Relaxed structures: SiC

In SiC, one Si atom in 20 (site 1 of 5) was replaced by Al, P or Sb. All runs used one cell of 40 atoms, in which the atoms and the lattice relaxed.

Al substituting for Si (site 1 of 5) in SiC (R3m), 1 in 20, relaxed in PBEsol (VASP):
{"group": "R3m", "cell": {"a": 6.169, "c": 37.997}, "sites": [["Al", "3a", 0, 0, 0.0842], ["C", "3a", 0, 0, 0.1359], ["C", "3a", 0, 0, 0.3998], ["C", "3a", 0, 0, 0.6003], ["C", "3a", 0, 0, 0.8665], ["C", "3a", 0, 0, 0.9999], ["C", "9b", 0.0003, 0.5002, 0.5999], ["C", "9b", 0.0004, 0.5002, 0.1334], ["C", "9b", 0.0012, 0.5006, 0.9994], ["C", "9b", 0.0133, 0.5067, 0.399], ["C", "9b", 0.1676, 0.3353, 0.2003], ["Si", "3a", 0, 0, 0.3498], ["Si", "3a", 0, 0, 0.5505], ["Si", "3a", 0, 0, 0.8166], ["Si", "3a", 0, 0, 0.9499], ["Si", "9b", 0, 0.5, 0.5499], ["Si", "9b", 0.0004, 0.5002, 0.9498], ["Si", "9b", 0.001, 0.5005, 0.8171], ["Si", "9b", 0.0023, 0.5012, 0.3499], ["Si", "9b", 0.167, 0.3339, 0.4168]]}

P substituting for Si (site 1 of 5) in SiC (R3m), 1 in 20, relaxed in PBEsol (VASP):
{"group": "R3m", "cell": {"a": 6.156, "c": 37.663}, "sites": [["C", "3a", 0, 0, 0.1317], ["C", "3a", 0, 0, 0.4001], ["C", "3a", 0, 0, 0.5999], ["C", "3a", 0, 0, 0.8666], ["C", "3a", 0, 0, 0], ["C", "9b", 0.0015, 0.5008, 0.8663], ["C", "9b", 0.1667, 0.3334, 0.9334], ["C", "9b", 0.1668, 0.3336, 0.4668], ["C", "9b", 0.1669, 0.3339, 0.3336], ["C", "9b", 0.1707, 0.3413, 0.7341], ["P", "3a", 0, 0, 0.0838], ["Si", "3a", 0, 0, 0.3499], ["Si", "3a", 0, 0, 0.5494], ["Si", "3a", 0, 0, 0.8167], ["Si", "3a", 0, 0, 0.9497], ["Si", "9b", 0.0001, 0.5001, 0.9498], ["Si", "9b", 0.0001, 0.5001, 0.5497], ["Si", "9b", 0.0036, 0.5018, 0.0841], ["Si", "9b", 0.1669, 0.3337, 0.6832], ["Si", "9b", 0.1676, 0.3353, 0.1497]]}

Sb substituting for Si (site 1 of 5) in SiC (R3m), 1 in 20, relaxed in PBEsol (VASP):
{"group": "R3m", "cell": {"a": 6.21, "c": 38.044}, "sites": [["C", "3a", 0, 0, 0.1334], ["C", "3a", 0, 0, 0.3995], ["C", "3a", 0, 0, 0.6003], ["C", "3a", 0, 0, 0.8613], ["C", "3a", 0, 0, 0.9997], ["C", "9b", 0.0003, 0.5002, 0.8666], ["C", "9b", 0.0024, 0.5012, 0.1326], ["C", "9b", 0.167, 0.3341, 0.7334], ["C", "9b", 0.1675, 0.3349, 0.3342], ["C", "9b", 0.1793, 0.3586, 0.935], ["Sb", "3a", 0, 0, 0.9157], ["Si", "3a", 0, 0, 0.0502], ["Si", "3a", 0, 0, 0.1832], ["Si", "3a", 0, 0, 0.4492], ["Si", "3a", 0, 0, 0.6507], ["Si", "9b", 0.0065, 0.5033, 0.1819], ["Si", "9b", 0.1672, 0.3343, 0.3839], ["Si", "9b", 0.1672, 0.3344, 0.7834], ["Si", "9b", 0.1676, 0.3352, 0.2497], ["Si", "9b", 0.169, 0.3381, 0.9849]]}
